Computed properties of Ba2CdP2 (Ibam)

Ba2CdP2 was built from Ba2MgAs2 (Ibam; itself a constructed crystal) by replacing Mg by Cd, then replacing As by P.

Method
The geometry is from HSE06 (VASP, 520 eV cutoff) under symmetry constraints. Values from r2SCAN (VASP) and the machine-learned potential PET-OMat-S follow a separate relaxation.

Computing times, on virtual CPUs of a shared AMD EPYC server
Method | k-points | One run
HSE06 (VASP) | 2×2×2 | 5.7 min on 8 CPUs
r2SCAN (VASP) | 5×5×5 | 3.6 min on 12 CPUs
MS-B86bl (VASP) | 5×5×5 | 8.8 min on 4 CPUs
PET-OMat-S | n/a | under 1 s on 1 CPU
One run is the wall time to compute the 10-atom cell from scratch, at fixed geometry with those k-points, plus any analysis of its bands, orbitals and charges, which differs between methods. Semilocal runs correct the energies, forces and stresses of HSE06 (VASP) for a coarse k-mesh, and a single run's time leaves them out.

The formation energy's elemental references include orthorhombic P. The HSE06 k-mesh is coarse, which can put its gap about 0.1 eV off.

Structure
The crystal is orthorhombic (Ibam). Its primitive cell in POSCAR format:
Ba2CdP2
1.0
3.2722 6.5577 3.5706
3.2722 -6.5577 -3.5706
-3.2722 6.5577 -3.5706
Cd P Ba
2 4 4
Direct
0.75 0.75 0
0.25 0.25 0
0.6106 0.7187 0.3293
0.3894 0.2813 0.6707
0.8894 0.2187 0.1082
0.1106 0.7813 0.8918
0.8593 0.6762 0.5354
0.1407 0.3238 0.4646
0.6407 0.1762 0.8169
0.3593 0.8238 0.1831

Stability
At 0 K, PET-OMat-S finds no imaginary vibration in a supercell of 80 atoms.

Properties
Property | Method and value
Band gap (eV) | HSE06 gives 1.41, r2SCAN gives 1.08
Formation energy (eV/atom) | HSE06 gives −0.951, r2SCAN gives −1.029, PET-OMat-S gives −0.823
Volume per atom (Å³) | HSE06 gives 30.65, r2SCAN gives 30.84, PET-OMat-S gives 31.38
Bulk modulus (GPa) | PET-OMat-S gives 40

In HSE06 the gap is indirect; the conduction edge is mainly Ba d. PBEsol in the program GPAW disagrees on the band gap, giving 0.64 eV.

Experiment
A sample of this composition has been made, with a cell that fits Cmc21 (Balvanz et al., 2020).